Relaxed structures: HgTe

In HgTe, every Hg atom was replaced by Mg, Zn or Cd. Each began in the structure of HgTe, and the atoms and the lattice relaxed within its symmetry.

MgTe (F-43m), relaxed in PBE+D3(BJ) (CP2K):
{"group": "F-43m", "cell": {"a": 6.462}, "sites": [["Mg", "4a", 0, 0, 0], ["Te", "4c", 0.25, 0.25, 0.25]]}

CdTe (F-43m), held on the lattice of HgTe, relaxed in PBEsol (GPAW):
{"group": "F-43m", "cell": {"a": 6.513}, "sites": [["Cd", "4a", 0, 0, 0], ["Te", "4c", 0.25, 0.25, 0.25]]}

CdTe (F-43m), held on the lattice of HgTe, relaxed in AM05 (VASP):
{"group": "F-43m", "cell": {"a": 6.544}, "sites": [["Cd", "4a", 0, 0, 0], ["Te", "4c", 0.25, 0.25, 0.25]]}

CdTe (F-43m), held on the lattice of HgTe, relaxed in PBE+D3(BJ) (CP2K):
{"group": "F-43m", "cell": {"a": 6.588}, "sites": [["Cd", "4a", 0, 0, 0], ["Te", "4c", 0.25, 0.25, 0.25]]}
